Computed properties of Zr8Co2CuNi (P422)

Zr8Co2CuNi was modelled from Zr4CoNi (I422) by replacing 50% of the Ni by Pd in an ordered pattern, then replacing Pd by Cu.

Method
We optimised the atoms and lattice with plane-wave r2SCAN, keeping the symmetry. For comparison we relaxed it with the hybrid HSE03, PBEsol and the machine-learned potential PET-OMat-S.

Computing times, on virtual CPUs of a shared AMD EPYC server
Method | k-points | One run
r2SCAN | 6×5×5 | 1.9 min on 1 CPU
PBEsol | 6×5×5 | 52 s on 1 CPU
r2SCAN (second run) | 6×5×5 | 86 s on 1 CPU
HSE03 | 6×5×5 | 93 s on 8 CPUs
PET-OMat-S | n/a | under 1 s on 1 CPU
One run is the wall time to compute the 12-atom cell from scratch, at fixed geometry with those k-points, plus any analysis of its bands, orbitals and charges, which differs between methods.

The properties listed below are for a state with no moment on Co or Ni. HSE03 tends to make a metal's bands too wide and its moments too large, so a GGA is often nearer to measurement. HSE03 is the screened hybrid HSE with about the range that was first printed for it, which is shorter than HSE06's. The density of states is a broadened average over interpolated bands, and can be 20% or more from the value at the Fermi level itself.

Properties
Property | r2SCAN | HSE03 | PBEsol | PET-OMat-S
Formation energy (eV/atom) | −0.188 | n/a | −0.261 | −0.233
Volume per atom (Å³) | 18.39 | 18.39 | 17.76 | 18.56
Bulk modulus (GPa) | n/a | n/a | 128 | 104
Density of states within 0.4 eV of E_F (states/eV per atom) | 1.13 | 0.91 | 1.17 | n/a
Shear modulus (GPa) | n/a | n/a | 27 | 18
Debye temperature from elasticity (K) | n/a | n/a | 244 | 199
Highest phonon at Γ (cm⁻¹) | 210 | n/a | 219 | 205

It has no band gap in r2SCAN. It has none in HSE03 either.

Stability
At 0 K, r2SCAN finds no imaginary vibration at the zone centre.

Structure
Tetragonal, P422 (No. 89), with a = 6.442 Å, c = 5.317 Å
Co 1a (0, 0, 0), 1d (1/2, 1/2, 1/2)
Cu 1b (0, 0, 1/2)
Ni 1c (1/2, 1/2, 0)
Zr 8p (0.337, 0.169, 0.249)